Relaxed structures: Cd5ZnS3Se3

One point defect at a time was put into Cd5ZnS3Se3: Cd vacancy (site 1 of 5); Cd vacancy (site 4 of 5); Cd interstitial. The perfect cell has 24 atoms. Its lattice was held, and the atoms relaxed.

Cd5ZnS3Se3 (Pm), relaxed in r2SCAN (our DFT code):
{"group": "Pm", "cell": {"a": 7.269, "b": 4.168, "c": 10.294, "beta": 90.02}, "sites": [["Cd", "1a", 0.0052, 0, 0.9985], ["Cd", "1a", 0.3434, 0, 0.3298], ["Cd", "1b", 0.1565, 0.5, 0.669], ["Cd", "1b", 0.497, 0.5, 0.9961], ["Cd", "1b", 0.8199, 0.5, 0.3472], ["S", "1b", 0.167, 0.5, 0.9165], ["S", "1b", 0.5021, 0.5, 0.2437], ["S", "1b", 0.8161, 0.5, 0.5954], ["Se", "1a", 0.3508, 0, 0.5862], ["Se", "1a", 0.6709, 0, 0.9003], ["Se", "1a", 0.9976, 0, 0.2547], ["Zn", "1a", 0.6736, 0, 0.6626]]}

Cd5ZnS3Se3 (Pm), relaxed in PBEsol (our DFT code):
{"group": "Pm", "cell": {"a": 7.206, "b": 4.137, "c": 10.204, "beta": 90.01}, "sites": [["Cd", "1a", 0.1563, 0, 0.669], ["Cd", "1a", 0.4967, 0, 0.9966], ["Cd", "1a", 0.8202, 0, 0.347], ["Cd", "1b", 0.0054, 0.5, 0.9982], ["Cd", "1b", 0.3437, 0.5, 0.3297], ["S", "1a", 0.1668, 0, 0.9165], ["S", "1a", 0.502, 0, 0.244], ["S", "1a", 0.8164, 0, 0.5952], ["Se", "1b", 0.3501, 0.5, 0.5863], ["Se", "1b", 0.6705, 0.5, 0.9007], ["Se", "1b", 0.9977, 0.5, 0.2545], ["Zn", "1b", 0.6741, 0.5, 0.6622]]}

Cd5ZnS3Se3 (Pm), relaxed in SG4 (VASP):
{"group": "Pm", "cell": {"a": 7.218, "b": 4.141, "c": 10.218, "beta": 90.01}, "sites": [["Cd", "1a", 0.0054, 0, 0.9985], ["Cd", "1a", 0.3438, 0, 0.3297], ["Cd", "1b", 0.1561, 0.5, 0.669], ["Cd", "1b", 0.4969, 0.5, 0.9962], ["Cd", "1b", 0.8197, 0.5, 0.3474], ["S", "1b", 0.1669, 0.5, 0.9166], ["S", "1b", 0.5021, 0.5, 0.2437], ["S", "1b", 0.816, 0.5, 0.5956], ["Se", "1a", 0.3505, 0, 0.5863], ["Se", "1a", 0.6709, 0, 0.9002], ["Se", "1a", 0.9976, 0, 0.2548], ["Zn", "1a", 0.6743, 0, 0.6619]]}

Cd5ZnS3Se3 (Pm), relaxed in r2SCAN+D3(BJ)-ATM (our DFT code):
{"group": "Pm", "cell": {"a": 7.24, "b": 4.153, "c": 10.25, "beta": 90.01}, "sites": [["Cd", "1a", 0.0054, 0, 0.9988], ["Cd", "1a", 0.3436, 0, 0.3298], ["Cd", "1b", 0.1562, 0.5, 0.6687], ["Cd", "1b", 0.4971, 0.5, 0.9958], ["Cd", "1b", 0.8196, 0.5, 0.3474], ["S", "1b", 0.1669, 0.5, 0.9164], ["S", "1b", 0.502, 0.5, 0.2434], ["S", "1b", 0.8159, 0.5, 0.5956], ["Se", "1a", 0.3508, 0, 0.5863], ["Se", "1a", 0.6712, 0, 0.9002], ["Se", "1a", 0.9975, 0, 0.255], ["Zn", "1a", 0.6738, 0, 0.6625]]}

A neutral Cd vacancy (site 1 of 5) in Cd5ZnS3Se3 (Pm), 24-atom cell, relaxed in r2SCAN (our DFT code):
23
Lattice="0 8.336 0 -7.2693 -4.168 -0.0011 0.0016 -4.168 10.2944" pbc="T T T"
Cd -7.167 4.168 0.046
Cd -3.686 2.152 0.076
Cd -3.686 6.184 0.076
S -6.088 -2.032 0.799
S -6.088 2.032 0.799
Se -2.395 0 0.994
Se -2.24 4.168 0.982
Cd -6.134 -2.082 3.304
Cd -6.134 2.082 3.304
Zn -2.376 4.168 3.422
Zn -2.374 0 3.451
S -1.331 -2.076 4.17
S -1.331 2.076 4.17
Se -4.733 -4.168 4.267
Se -4.73 0 4.252
Cd -1.268 -1.995 6.744
Cd -1.268 1.995 6.744
Cd -4.781 0 6.911
Cd -4.868 -4.168 6.952
Se -0.04 4.168 7.673
S -3.615 -2.09 7.788
S -3.615 2.09 7.788
Se -0.037 0 7.907

A neutral Cd vacancy (site 1 of 5) in Cd5ZnS3Se3 (Pm), 24-atom cell, relaxed in PBEsol (our DFT code):
23
Lattice="0 8.273 0 -7.2057 -4.1365 -0.0009 0.0012 -4.1365 10.2039" pbc="T T T"
Cd -3.66 2.151 0.079
Cd -7.095 4.137 0.059
Cd -3.66 6.122 0.079
S -6.05 -1.995 0.778
S -6.05 1.995 0.778
Se -2.183 4.137 0.95
Se -2.38 0 0.975
Cd -6.08 -2.069 3.266
Cd -6.08 2.069 3.266
Zn -2.348 0 3.421
Zn -2.351 4.137 3.382
S -1.314 -2.06 4.137
S -1.314 2.06 4.137
Se -4.696 -4.137 4.226
Se -4.695 0 4.214
Cd -1.252 -1.969 6.689
Cd -1.252 1.969 6.689
Cd -4.836 -4.137 6.89
Cd -4.742 0 6.854
Se -0.045 4.137 7.612
S -3.585 -2.075 7.72
S -3.585 2.075 7.72
Se -0.038 0 7.886

A neutral Cd vacancy (site 1 of 5) in Cd5ZnS3Se3 (Pm), 24-atom cell, relaxed in SG4 (VASP):
23
Lattice="0 8.2828 0 -7.2181 -4.1414 -0.0007 0.001 -4.1414 10.2175" pbc="T T T"
Cd -3.668 2.157 0.085
Cd -7.101 4.141 0.06
Cd -3.668 6.126 0.085
S -6.063 -1.991 0.777
S -6.063 1.991 0.777
Se -2.381 0 0.977
Se -2.182 4.141 0.956
Cd -6.091 -2.072 3.269
Cd -6.091 2.072 3.269
Zn -2.352 0 3.424
Zn -2.356 4.141 3.39
S -1.319 -2.062 4.138
S -1.319 2.062 4.138
Se -4.701 -4.141 4.232
Se -4.7 0 4.22
Cd -1.256 -1.969 6.692
Cd -1.256 1.969 6.692
Cd -4.846 -4.141 6.9
Cd -4.747 0 6.865
Se -0.046 4.141 7.62
S -3.59 -2.079 7.733
S -3.59 2.079 7.733
Se -0.041 0 7.899

A neutral Cd vacancy (site 1 of 5) in Cd5ZnS3Se3 (Pm), 24-atom cell, relaxed in r2SCAN+D3(BJ)-ATM (our DFT code):
23
Lattice="0 8.306 0 -7.2397 -4.153 -0.0005 0.0007 -4.153 10.2504" pbc="T T T"
Cd -7.131 4.153 0.048
Cd -3.671 2.151 0.081
Cd -3.671 6.155 0.081
S -6.074 -2.005 0.781
S -6.074 2.005 0.781
Se -2.384 0 0.989
Se -2.206 4.153 0.971
Cd -6.113 -2.073 3.282
Cd -6.113 2.072 3.282
Zn -2.363 0 3.438
Zn -2.366 4.153 3.407
Se -4.718 -4.153 4.244
S -1.326 -2.068 4.156
Se -4.713 0 4.231
S -1.326 2.068 4.156
Cd -1.26 -1.979 6.72
Cd -1.26 1.979 6.72
Cd -4.855 -4.153 6.923
Cd -4.763 0 6.881
Se -0.043 4.153 7.638
S -3.601 -2.083 7.756
S -3.601 2.083 7.756
Se -0.036 0 7.909

A neutral Cd vacancy (site 4 of 5) in Cd5ZnS3Se3 (Pm), 24-atom cell, relaxed in r2SCAN (our DFT code):
23
Lattice="0 8.336 0 -7.2693 -4.168 -0.0011 0.0016 -4.168 10.2944" pbc="T T T"
Cd -3.731 -2.084 0.037
Cd -3.638 2.084 0.043
Cd -7.16 -4.092 0.071
Cd -7.16 -0.076 0.071
S -6.042 2.084 0.862
S -6.021 -2.084 1.013
Se -2.372 -0.02 1.015
Se -2.372 4.188 1.015
Cd -6.078 2.084 3.431
Zn -2.408 0.029 3.497
Zn -2.408 4.139 3.497
Se -4.767 -4.042 4.186
S -1.326 -2.084 4.157
Se -4.767 -0.126 4.186
S -1.474 2.084 4.196
Cd -1.285 -2.084 6.712
Cd -1.312 2.084 6.696
Cd -4.761 -4.158 6.804
Cd -4.761 -0.01 6.804
Se -7.266 -4.16 7.697
Se -7.266 -0.008 7.697
S -3.608 -2.084 7.774
S -3.64 2.084 7.767

A neutral Cd vacancy (site 4 of 5) in Cd5ZnS3Se3 (Pm), 24-atom cell, relaxed in PBEsol (our DFT code):
23
Lattice="0 8.273 0 -7.2057 -4.1365 -0.0009 0.0012 -4.1365 10.2039" pbc="T T T"
Cd -3.701 -2.068 0.019
Cd -3.603 2.068 0.039
Cd -7.088 -4.055 0.08
Cd -7.088 -0.081 0.08
S -5.986 2.068 0.863
S -5.957 -2.068 1.038
Se -2.351 -0.023 1.005
Se -2.351 4.16 1.005
Cd -6.008 2.068 3.417
Zn -2.396 0.033 3.482
Zn -2.396 4.104 3.482
Se -4.752 -3.97 4.129
S -1.309 -2.068 4.121
Se -4.752 -0.167 4.129
S -1.441 2.068 4.157
Cd -1.303 2.068 6.637
Cd -4.72 -4.123 6.725
Cd -1.27 -2.068 6.654
Cd -4.72 -0.014 6.725
Se -7.2 -4.127 7.637
Se -7.2 -0.009 7.637
S -3.579 -2.068 7.7
S -3.618 2.068 7.683

A neutral Cd vacancy (site 4 of 5) in Cd5ZnS3Se3 (Pm), 24-atom cell, relaxed in SG4 (VASP):
23
Lattice="0 8.2828 0 -7.2181 -4.1414 -0.0007 0.001 -4.1414 10.2175" pbc="T T T"
Cd -3.716 -2.071 0.026
Cd -3.61 2.071 0.044
Cd -7.1 -4.057 0.076
Cd -7.1 -0.085 0.076
S -5.999 2.071 0.862
Se -2.354 -0.025 1.01
Se -2.354 4.166 1.01
S -5.972 -2.071 1.052
Cd -6.017 2.071 3.421
Zn -2.396 0.034 3.489
Zn -2.396 4.107 3.489
Se -4.754 -3.976 4.133
S -1.313 -2.071 4.12
Se -4.754 -0.166 4.133
S -1.442 2.071 4.158
Cd -1.312 2.071 6.643
Cd -4.726 -4.129 6.734
Cd -1.277 -2.071 6.656
Cd -4.726 -0.012 6.734
Se -7.213 -4.132 7.643
Se -7.213 -0.009 7.643
S -3.585 -2.071 7.713
S -3.626 2.071 7.7

A neutral Cd vacancy (site 4 of 5) in Cd5ZnS3Se3 (Pm), 24-atom cell, relaxed in r2SCAN+D3(BJ)-ATM (our DFT code):
23
Lattice="0 8.306 0 -7.2397 -4.153 -0.0005 0.0007 -4.153 10.2504" pbc="T T T"
Cd -3.72 -2.076 0.031
Cd -3.621 2.076 0.041
Cd -7.127 -4.072 0.081
Cd -7.127 -0.081 0.081
S -6.017 2.076 0.861
S -5.992 -2.076 1.045
Se -2.363 -0.021 1.011
Se -2.363 4.174 1.011
Cd -6.05 2.076 3.424
Zn -2.402 0.033 3.488
Zn -2.402 4.12 3.488
S -1.322 -2.076 4.137
Se -4.763 -4.006 4.153
Se -4.763 -0.147 4.153
S -1.446 2.076 4.168
Cd -1.278 -2.076 6.682
Cd -1.304 2.076 6.664
Cd -4.744 -4.141 6.763
Cd -4.744 -0.012 6.763
Se -7.235 -4.146 7.672
S -3.595 -2.076 7.738
Se -7.235 -0.007 7.672
S -3.63 2.076 7.726

A neutral Cd interstitial in Cd5ZnS3Se3 (Pm), 24-atom cell, relaxed in r2SCAN (our DFT code):
25
Lattice="0 8.336 0 -7.2693 -4.168 -0.0011 0.0016 -4.168 10.2944" pbc="T T T"
Cd -7.236 0 0.011
Cd -7.192 -4.168 0.264
S -6.022 -2.041 0.895
Se -2.452 0 0.881
S -6.022 2.041 0.895
Se -2.387 4.168 1.017
Zn -2.37 0 3.275
Cd -6.087 -2.115 3.406
Cd -6.087 2.115 3.406
Zn -2.345 4.168 3.457
S -1.39 -1.922 4.078
S -1.39 1.922 4.078
Se -4.597 0 4.243
Se -4.675 -4.168 4.262
Cd -0.047 4.168 5.098
Cd -1.328 -2.064 6.732
Cd -1.328 2.064 6.732
Cd -4.775 -4.168 6.892
Cd -4.814 0 6.935
Se -0.012 0 7.673
S -3.638 -2.077 7.753
S -3.638 2.077 7.753
Se -0.033 4.168 7.951
Cd -3.662 -2.041 10.287
Cd -3.662 2.041 10.287

A neutral Cd interstitial in Cd5ZnS3Se3 (Pm), 24-atom cell, relaxed in PBEsol (our DFT code):
25
Lattice="0 8.273 0 -7.2057 -4.1365 -0.0009 0.0012 -4.1365 10.2039" pbc="T T T"
Cd -7.179 0 0.013
Cd -7.115 -4.137 0.266
S -5.971 -2.021 0.887
Se -2.425 0 0.859
S -5.971 2.021 0.887
Se -2.373 4.137 1.008
Zn -2.322 0 3.239
Cd -6.03 -2.087 3.38
Cd -6.03 2.087 3.38
Zn -2.324 4.137 3.436
S -1.373 -1.925 4.053
S -1.373 1.925 4.053
Se -4.645 -4.137 4.222
Se -4.537 0 4.202
Cd -0.025 4.137 5.059
Cd -1.323 -2.048 6.678
Cd -1.323 2.048 6.678
Cd -4.738 -4.137 6.83
Cd -4.783 0 6.868
Se -0.017 0 7.609
S -3.617 -2.059 7.681
S -3.617 2.059 7.681
Se -0.051 4.137 7.876
Cd -3.633 -2.024 10.19
Cd -3.633 2.024 10.19

A neutral Cd interstitial in Cd5ZnS3Se3 (Pm), 24-atom cell, relaxed in SG4 (VASP):
25
Lattice="0 8.2828 0 -7.2181 -4.1414 -0.0007 0.001 -4.1414 10.2175" pbc="T T T"
Cd -7.193 0 0.003
Cd -7.126 -4.141 0.282
S -5.979 -2.019 0.888
Se -2.431 0 0.859
S -5.979 2.019 0.888
Se -2.372 4.141 1.016
Zn -2.323 0 3.24
Cd -6.036 -2.089 3.384
Cd -6.036 2.089 3.384
Zn -2.314 4.141 3.447
S -1.373 -1.928 4.053
S -1.373 1.928 4.053
Se -4.643 -4.141 4.222
Se -4.54 0 4.214
Cd -0.018 4.141 5.073
Cd -1.336 -2.053 6.682
Cd -1.336 2.053 6.682
Cd -4.751 -4.141 6.832
Cd -4.8 0 6.886
Se -0.023 0 7.609
S -3.63 -2.063 7.692
S -3.63 2.063 7.692
Se -0.061 4.141 7.896
Cd -3.638 -2.021 10.204
Cd -3.638 2.021 10.204

A neutral Cd interstitial in Cd5ZnS3Se3 (Pm), 24-atom cell, relaxed in r2SCAN+D3(BJ)-ATM (our DFT code):
25
Lattice="0 8.306 0 -7.2397 -4.153 -0.0005 0.0007 -4.153 10.2504" pbc="T T T"
Cd -7.207 0 0.004
Cd -7.157 -4.153 0.28
S -5.996 -2.028 0.895
Se -2.444 0 0.866
S -5.996 2.028 0.895
Se -2.375 4.153 1.015
Zn -2.362 0 3.25
Cd -6.063 -2.108 3.398
Cd -6.063 2.108 3.398
Zn -2.327 4.153 3.447
S -1.385 -1.913 4.055
S -1.385 1.913 4.055
Se -4.651 -4.153 4.243
Se -4.575 0 4.228
Cd -0.045 4.153 5.083
Cd -1.325 -2.059 6.699
Cd -1.325 2.059 6.699
Cd -4.757 -4.153 6.862
Cd -4.803 0 6.91
Se -0.015 0 7.634
S -3.625 -2.068 7.718
S -3.625 2.068 7.718
Se -0.039 4.153 7.931
Cd -3.648 -2.028 10.24
Cd -3.648 2.028 10.24
